Crystal record: MnFeZrGe2 (I-4m2)

This crystal was modelled from MnFeZrSi2 (I-4m2) by replacing Si by Ge.

We optimised the atoms and lattice with plane-wave PBEsol in VASP, keeping the symmetry. For comparison we relaxed it with the machine-learned potential SevenNet-l3i5 and SCAN (VASP).

Computing times, on virtual CPUs of a shared Intel Xeon server
Method | k-points | One run
PBEsol (VASP) | 11×11×11 | not given
SCAN (VASP) | 11×11×11 | not given
SevenNet-l3i5 | n/a | under 1 s on 1 CPU
PBEsol+DMFT (w2dynamics) | 10×10×10 | 6.7 min on 8 CPUs
One run is the wall time to compute the 5-atom cell from scratch, at fixed geometry with those k-points, plus any analysis of its bands, orbitals and charges, which differs between methods. DMFT's k-points and times are for primitive cells, which can have fewer atoms, and one run covers its bands and all the iterations of its loop.

The formation energy's elemental references include antiferromagnetic fcc Mn. The anisotropy is the energy with the spins across an axis, as a mean over such directions, less that with them along it. Here that axis is the crystal's main axis of symmetry. It is the spin-orbit part alone, with no dipolar or shape energy, for a perfectly ordered crystal at 0 K, from the magnetic force theorem on a finer k-mesh than the one listed (in the first method, 18×18×18). In tests on 17 metals, PBEsol gave the measured sign for 16, but came within a factor of two for only 10. Bulk MnFeZrGe2 was computed with parallel spins. At its relaxed geometry under PBEsol, one antiparallel start ends about 15 meV per magnetic atom higher, and no other order was tried.

The crystal is tetragonal (I-4m2). Its primitive cell in fractional coordinates:
a, b, c = 3.745, 3.745, 5.896 Å; α, β, γ = 108.52°, 71.48°, 90°
Ge 0.3851 0.6149 0.2298
Ge 0.6149 0.3851 0.7702
Mn 0.25 0.25 0.5
Fe 0.75 0.75 0.5
Zr 0 0 0

Property | Method and value
Formation energy (eV/atom) | PBEsol gives −0.440, SevenNet-l3i5 gives −0.418
Spin moment per atom (μB) | PBEsol gives 0.72, SCAN gives 1.08
Volume per atom (Å³) | PBEsol gives 14.77, SevenNet-l3i5 gives 15.27
Magnetocrystalline anisotropy (positive for an easy axis), in meV/atom | PBEsol gives 0.008

It has no band gap in PBEsol, and the states at the Fermi level are mainly Fe d and Mn d. Dynamical mean-field theory (PBEsol+DMFT in w2dynamics; U = 6.6 eV and J = 0.82 eV on Fe d; U = 6 eV and J = 0.76 eV on Mn d) describes the paramagnet at 600 K. Such results depend on U and J. The paramagnet is a bad metal, in which d electrons of Mn scatter too strongly to form quasiparticles, so it has no mass enhancement. It has unscreened d moments of up to 2.6 μB.

At 0 K, SevenNet-l3i5 finds no imaginary vibration in a supercell of 40 atoms.